Monoclinic Cu4ZnCdGe2Te8 from first principles

Cu4ZnCdGe2Te8 was modelled from Cu2CdGeTe4 (I-42m) by rearranging the Cu and Ge atoms into a pattern of space group I-4, then replacing 50% of the Cd by Zn in an ordered pattern.

Method
Quantum ESPRESSO relaxed the cell in PBEsol, with GBRV 1.5 ultrasoft PBEsol pseudopotentials, cutoffs of 45 Ry for the orbitals and 360 Ry for the density, and Gaussian smearing of 0.02 eV. That geometry also served for the hybrid HSE06 (VASP).

Computing times, on virtual CPUs of a shared Intel Xeon server
Method | k-points | One run
PBEsol (Quantum ESPRESSO) | 4×4×3 | 6.8 min on 8 CPUs
r2SCAN (GPAW) | 4×4×3 | not given
HSE06 (VASP) | 2×2×2 | not given
SCAN0 (VASP) | 2×2×2 | not given
One run is the wall time to compute the 16-atom cell from scratch, at fixed geometry with those k-points, plus any analysis of its bands, orbitals and charges, which differs between methods.

Spin-orbit coupling is left out of the properties listed below, though the crystal holds Te.

Structure
The crystal is monoclinic (C2). Its primitive cell in POSCAR format:
Cu4ZnCdGe2Te8
1.0
-3.0196 -3.0206 -6.0178
-3.0196 -3.0206 6.0178
-6.0401 6.0422 0
Cu Ge Zn Cd Te
4 2 1 1 8
Direct
0.4966 0.9965 0.7547
0.0035 0.5034 0.2453
0.4982 0.5018 0
0.002 0.998 0.5
0.5004 0.0006 0.2473
0.9994 0.4996 0.7527
0 0 0
0.4998 0.5002 0.5
0.6211 0.3635 0.7685
0.1168 0.871 0.2556
0.6216 0.8642 0.994
0.1021 0.3628 0.4928
0.6365 0.3789 0.2315
0.129 0.8832 0.7444
0.1358 0.3784 0.006
0.6372 0.8979 0.5072

Properties
Band gap (eV): PBEsol gives 0.00, HSE06 gives 0.44
Formation energy (eV/atom): PBEsol gives −0.106
Volume per atom (Å³): PBEsol gives 27.45

It has no band gap in PBEsol. SCAN0 typically makes a semiconductor's gap 0.7 eV too wide. The hybrid SCAN0 in the program VASP disagrees on the band gap, giving 1.12 eV. The machine-learned potential PET-MAD-S 1.6 disagrees on the formation energy, giving −0.231 eV/atom.

Stability
At 0 K, the machine-learned potential PET-MAD-S 1.6 finds no imaginary vibration at the zone centre.